Relaxed structures: Ta4Nb2C3N3

In Ta4Nb2C3N3, every Nb atom was replaced by Ti, V or Ru. Each began in the structure of Ta4Nb2C3N3, and the atoms and the lattice relaxed within its symmetry.

Ta4Nb2C3N3 (P-62m), relaxed in PBEsol (Quantum ESPRESSO):
{"group": "P-62m", "cell": {"a": 5.154, "c": 5.704}, "sites": [["C", "3f", 0, 0.335, 0], ["N", "3g", 0, 0.3377, 0.5], ["Nb", "2e", 0, 0, 0.2478], ["Ta", "4h", "1/3", "2/3", 0.2475]]}

Ta4Ru2C3N3 (P-62m), held on the lattice of Ta4Nb2C3N3, relaxed in PBEsol (Quantum ESPRESSO):
{"group": "P-62m", "cell": {"a": 5.154, "c": 5.704}, "sites": [["C", "3f", 0, 0.34, 0], ["N", "3g", 0, 0.3563, 0.5], ["Ru", "2e", 0, 0, 0.2469], ["Ta", "4h", "1/3", "2/3", 0.2492]]}
